Relaxed structures: W3GeSi5

A uniaxial stress strained W3GeSi5 along [010]. Positive strain is tensile. Indices refer to the conventional cell of the ordered crystal (Cm). On the tetragonal axes of the simpler crystal in which Si and Ge aren't told apart, [010] is of the type <110>. The atoms and the rest of the lattice relaxed, so that the only stress is the imposed one.

W3GeSi5 (Cm), relaxed in r2SCAN (VASP):
{"group": "Cm", "cell": {"a": 12.065, "b": 4.571, "c": 4.547, "beta": 100.5}, "sites": [["Ge", "2a", 0.3891, 0.5, 0.445], ["Si", "2a", 0.0545, 0.5, 0.7794], ["Si", "2a", 0.114, 0, 0.556], ["Si", "2a", 0.2214, 0, 0.115], ["Si", "2a", 0.2756, 0.5, 0.8842], ["Si", "2a", 0.446, 0, 0.2161], ["W", "2a", 0.002, 0, 0.9999], ["W", "2a", 0.1648, 0.5, 0.3327], ["W", "2a", 0.3325, 0, 0.6718]]}

W3GeSi5 (Cm), relaxed in LDA (VASP):
{"group": "Cm", "cell": {"a": 12.011, "b": 4.54, "c": 4.534, "beta": 100.78}, "sites": [["Ge", "2a", 0.3891, 0.5, 0.4449], ["Si", "2a", 0.0545, 0.5, 0.779], ["Si", "2a", 0.1139, 0, 0.5562], ["Si", "2a", 0.2215, 0, 0.1148], ["Si", "2a", 0.2756, 0.5, 0.8845], ["Si", "2a", 0.446, 0, 0.2163], ["W", "2a", 0.002, 0, 0.9999], ["W", "2a", 0.1648, 0.5, 0.3326], ["W", "2a", 0.3325, 0, 0.6718]]}

W3GeSi5 (Cm), -1.5% uniaxial strain along [010], relaxed in r2SCAN (VASP):
{"group": "Cm", "cell": {"a": 12.09, "b": 4.502, "c": 4.558, "beta": 100.55}, "sites": [["Ge", "2a", 0.1108, 0, 0.5554], ["Si", "2a", 0.054, 0.5, 0.7839], ["Si", "2a", 0.2245, 0, 0.1156], ["Si", "2a", 0.2785, 0.5, 0.8852], ["Si", "2a", 0.386, 0.5, 0.4435], ["Si", "2a", 0.4455, 0, 0.221], ["W", "2a", 0.1676, 0.5, 0.3277], ["W", "2a", 0.3352, 0, 0.6672], ["W", "2a", 0.4979, 0.5, 0.0004]]}

W3GeSi5 (Cm), -1.5% uniaxial strain along [010], relaxed in PBEsol (GPAW):
{"group": "Cm", "cell": {"a": 12.088, "b": 4.49, "c": 4.566, "beta": 100.86}, "sites": [["Ge", "2a", 0.1107, 0, 0.5557], ["Si", "2a", 0.0541, 0.5, 0.7833], ["Si", "2a", 0.2245, 0, 0.1151], ["Si", "2a", 0.2783, 0.5, 0.8856], ["Si", "2a", 0.3862, 0.5, 0.443], ["Si", "2a", 0.4454, 0, 0.2218], ["W", "2a", 0.1675, 0.5, 0.3278], ["W", "2a", 0.3351, 0, 0.6674], ["W", "2a", 0.498, 0.5, 0.0003]]}

W3GeSi5 (Cm), -1.5% uniaxial strain along [010], relaxed in LDA (VASP):
{"group": "Cm", "cell": {"a": 12.038, "b": 4.472, "c": 4.546, "beta": 100.84}, "sites": [["Ge", "2a", 0.1108, 0, 0.5554], ["Si", "2a", 0.054, 0.5, 0.7838], ["Si", "2a", 0.2246, 0, 0.1153], ["Si", "2a", 0.2784, 0.5, 0.8854], ["Si", "2a", 0.3861, 0.5, 0.4433], ["Si", "2a", 0.4454, 0, 0.2214], ["W", "2a", 0.1676, 0.5, 0.3277], ["W", "2a", 0.3352, 0, 0.6673], ["W", "2a", 0.498, 0.5, 0.0004]]}

W3GeSi5 (Cm), +1.5% uniaxial strain along [010], relaxed in r2SCAN (VASP):
{"group": "Cm", "cell": {"a": 12.043, "b": 4.64, "c": 4.538, "beta": 100.47}, "sites": [["Ge", "2a", 0.389, 0.5, 0.4452], ["Si", "2a", 0.0544, 0.5, 0.7797], ["Si", "2a", 0.114, 0, 0.5556], ["Si", "2a", 0.2214, 0, 0.1152], ["Si", "2a", 0.2757, 0.5, 0.8841], ["Si", "2a", 0.446, 0, 0.2162], ["W", "2a", 0.002, 0, 0.0001], ["W", "2a", 0.1648, 0.5, 0.3327], ["W", "2a", 0.3326, 0, 0.6713]]}

W3GeSi5 (Cm), +1.5% uniaxial strain along [010], relaxed in PBEsol (GPAW):
{"group": "Cm", "cell": {"a": 12.038, "b": 4.627, "c": 4.544, "beta": 100.74}, "sites": [["Ge", "2a", 0.3891, 0.5, 0.4448], ["Si", "2a", 0.0545, 0.5, 0.7789], ["Si", "2a", 0.1138, 0, 0.5561], ["Si", "2a", 0.2217, 0, 0.1148], ["Si", "2a", 0.2757, 0.5, 0.8846], ["Si", "2a", 0.4458, 0, 0.2169], ["W", "2a", 0.002, 0, 0.0001], ["W", "2a", 0.1648, 0.5, 0.3325], ["W", "2a", 0.3326, 0, 0.6712]]}

W3GeSi5 (Cm), +1.5% uniaxial strain along [010], relaxed in LDA (VASP):
{"group": "Cm", "cell": {"a": 11.987, "b": 4.608, "c": 4.524, "beta": 100.73}, "sites": [["Ge", "2a", 0.389, 0.5, 0.4451], ["Si", "2a", 0.0544, 0.5, 0.7794], ["Si", "2a", 0.114, 0, 0.5557], ["Si", "2a", 0.2215, 0, 0.115], ["Si", "2a", 0.2757, 0.5, 0.8844], ["Si", "2a", 0.446, 0, 0.2164], ["W", "2a", 0.002, 0, 0.0001], ["W", "2a", 0.1648, 0.5, 0.3326], ["W", "2a", 0.3326, 0, 0.6713]]}

W3GeSi5 (Cm), +3% uniaxial strain along [010], relaxed in r2SCAN (VASP):
{"group": "Cm", "cell": {"a": 12.022, "b": 4.708, "c": 4.529, "beta": 100.45}, "sites": [["Ge", "2a", 0.3889, 0.5, 0.4454], ["Si", "2a", 0.0543, 0.5, 0.7799], ["Si", "2a", 0.1141, 0, 0.5553], ["Si", "2a", 0.2214, 0, 0.1152], ["Si", "2a", 0.2758, 0.5, 0.884], ["Si", "2a", 0.446, 0, 0.2163], ["W", "2a", 0.002, 0, 0.0003], ["W", "2a", 0.1647, 0.5, 0.3326], ["W", "2a", 0.3327, 0, 0.671]]}

W3GeSi5 (Cm), +3% uniaxial strain along [010], relaxed in PBEsol (GPAW):
{"group": "Cm", "cell": {"a": 12.017, "b": 4.695, "c": 4.535, "beta": 100.71}, "sites": [["Ge", "2a", 0.389, 0.5, 0.445], ["Si", "2a", 0.0544, 0.5, 0.7792], ["Si", "2a", 0.1139, 0, 0.5558], ["Si", "2a", 0.2216, 0, 0.1148], ["Si", "2a", 0.2758, 0.5, 0.8845], ["Si", "2a", 0.4458, 0, 0.217], ["W", "2a", 0.002, 0, 0.0003], ["W", "2a", 0.1648, 0.5, 0.3325], ["W", "2a", 0.3327, 0, 0.6709]]}

W3GeSi5 (Cm), +3% uniaxial strain along [010], relaxed in LDA (VASP):
{"group": "Cm", "cell": {"a": 11.964, "b": 4.676, "c": 4.515, "beta": 100.71}, "sites": [["Ge", "2a", 0.3889, 0.5, 0.4453], ["Si", "2a", 0.0544, 0.5, 0.7796], ["Si", "2a", 0.114, 0, 0.5555], ["Si", "2a", 0.2215, 0, 0.115], ["Si", "2a", 0.2758, 0.5, 0.8843], ["Si", "2a", 0.4459, 0, 0.2165], ["W", "2a", 0.002, 0, 0.0003], ["W", "2a", 0.1648, 0.5, 0.3326], ["W", "2a", 0.3327, 0, 0.6709]]}

W3GeSi5 (Cm), +3% uniaxial strain along [010], other dimensions held, relaxed in r2SCAN (VASP):
{"group": "Cm", "cell": {"a": 12.066, "b": 4.708, "c": 4.547, "beta": 100.5}, "sites": [["Ge", "2a", 0.3889, 0.5, 0.4456], ["Si", "2a", 0.0543, 0.5, 0.7801], ["Si", "2a", 0.1141, 0, 0.5551], ["Si", "2a", 0.2213, 0, 0.1154], ["Si", "2a", 0.2758, 0.5, 0.8837], ["Si", "2a", 0.4461, 0, 0.216], ["W", "2a", 0.0021, 0, 0.0003], ["W", "2a", 0.1647, 0.5, 0.3326], ["W", "2a", 0.3326, 0, 0.6711]]}

W3GeSi5 (Cm), +3% uniaxial strain along [010], other dimensions held, relaxed in PBEsol (GPAW):
{"group": "Cm", "cell": {"a": 12.062, "b": 4.695, "c": 4.554, "beta": 100.79}, "sites": [["Ge", "2a", 0.389, 0.5, 0.4451], ["Si", "2a", 0.0544, 0.5, 0.7794], ["Si", "2a", 0.1139, 0, 0.5556], ["Si", "2a", 0.2216, 0, 0.115], ["Si", "2a", 0.2758, 0.5, 0.8842], ["Si", "2a", 0.4459, 0, 0.2167], ["W", "2a", 0.002, 0, 0.0003], ["W", "2a", 0.1648, 0.5, 0.3325], ["W", "2a", 0.3327, 0, 0.6711]]}

W3GeSi5 (Cm), +3% uniaxial strain along [010], other dimensions held, relaxed in LDA (VASP):
{"group": "Cm", "cell": {"a": 12.011, "b": 4.676, "c": 4.534, "beta": 100.77}, "sites": [["Ge", "2a", 0.3889, 0.5, 0.4454], ["Si", "2a", 0.0543, 0.5, 0.7798], ["Si", "2a", 0.1141, 0, 0.5553], ["Si", "2a", 0.2214, 0, 0.1153], ["Si", "2a", 0.2758, 0.5, 0.884], ["Si", "2a", 0.446, 0, 0.2162], ["W", "2a", 0.002, 0, 0.0003], ["W", "2a", 0.1648, 0.5, 0.3326], ["W", "2a", 0.3326, 0, 0.6711]]}
